Relaxed structures: La2O3

One point defect at a time was put into strained La2O3: O vacancy (4-fold site); La vacancy; La interstitial. The perfect cell has 30 atoms. Its lattice was held, and the atoms relaxed.

La2O3 (C2/m), under -2.4% of biaxial strain in the (10-10) plane, relaxed in LDA:
{"group": "C2/m", "cell": {"a": 6.915, "b": 3.792, "c": 5.805, "beta": 91.03}, "sites": [["La", "4i", 0.1599, 0.5, 0.2417], ["O", "2a", 0, 0, 0], ["O", "4i", 0.1642, 0.5, 0.6497]]}

A neutral O vacancy (4-fold site) in La2O3 (C2/m), under -2.4% of biaxial strain in the (10-10) plane, 30-atom cell, relaxed in LDA:
29
Lattice="0 -0.0613 -6.9148 -5.6874 -5.7744 3.4048 -5.6874 5.7744 -3.4048" pbc="T T T"
O -7.591 -0.033 -6.878
O -3.784 -0.033 -6.878
La -5.687 -1.494 -5.836
La -9.44 -1.442 -5.843
La -1.935 -1.442 -5.843
O -5.687 2.068 -5.81
La -5.687 4.387 -5.703
O -7.58 -2.093 -4.615
O -3.794 -2.093 -4.615
O -7.598 3.737 -4.561
O -3.777 3.737 -4.561
La -7.571 1.377 -4.548
La -3.804 1.377 -4.548
O -5.687 -0.025 -3.499
O -5.687 5.755 -3.461
O -9.421 -0.022 -3.426
O -1.953 -0.022 -3.426
O -7.584 -3.813 -2.358
O -3.79 -3.813 -2.358
La -7.571 -1.452 -2.379
La -3.803 -1.452 -2.379
O -7.515 2.087 -2.274
O -3.859 2.087 -2.274
O -5.687 -2.085 -1.159
La -5.687 -4.472 -1.149
La -5.687 1.304 -1.071
La -9.458 1.392 -1.107
La -1.917 1.392 -1.107
O -5.687 -3.787 1.098

A neutral La vacancy in La2O3 (C2/m), under -2.4% of biaxial strain in the (10-10) plane, 30-atom cell, spin-polarized, relaxed in LDA:
29
Lattice="0 -0.0613 -6.9148 -5.6874 -5.7744 3.4048 -5.6874 5.7744 -3.4048" pbc="T T T"
O -5.687 4.574 -8.031
O -7.847 -0.236 -6.774
O -3.528 -0.236 -6.774
La -9.5 -1.617 -5.9
La -1.875 -1.617 -5.9
La -5.687 -1.371 -5.814
O -5.687 1.94 -5.728
La -5.687 4.249 -5.738
O -7.647 -2.063 -4.561
O -3.728 -2.063 -4.561
La -7.606 1.313 -4.647
La -3.769 1.313 -4.647
O -7.625 3.639 -4.64
O -3.75 3.639 -4.64
O -5.687 -0.207 -3.699
O -5.687 5.659 -3.719
O -9.417 0.071 -3.268
O -1.958 0.071 -3.268
O -7.648 1.927 -2.392
O -3.727 1.927 -2.392
O -7.486 -3.78 -2.322
O -3.889 -3.78 -2.322
La -7.525 -1.336 -2.32
La -3.85 -1.336 -2.32
O -5.687 -1.984 -1.103
La -9.476 1.416 -1.06
La -1.899 1.416 -1.06
La -5.687 -4.44 -1.036
O -5.687 -3.654 1.145

A neutral La interstitial in La2O3 (C2/m), under -2.4% of biaxial strain in the (10-10) plane, 30-atom cell, relaxed in LDA:
{"group": "C2/m", "cell": {"a": 13.407, "b": 11.375, "c": 6.915, "beta": 120.02}, "sites": [["La", "2d", 0, 0.5, 0.5], ["La", "4i", 0.1272, 0, 0.7891], ["La", "4i", 0.1382, 0.5, 0.2703], ["La", "8j", 0.1296, 0.1666, 0.2966], ["La", "8j", 0.1421, 0.3203, 0.8144], ["O", "4i", 0.0725, 0.5, 0.8974], ["O", "4i", 0.0759, 0, 0.4151], ["O", "4i", 0.2355, 0.5, 0.7276], ["O", "8j", 0.0736, 0.3286, 0.4075], ["O", "8j", 0.078, 0.1599, 0.9227], ["O", "8j", 0.2492, 0.3341, 0.2481]]}
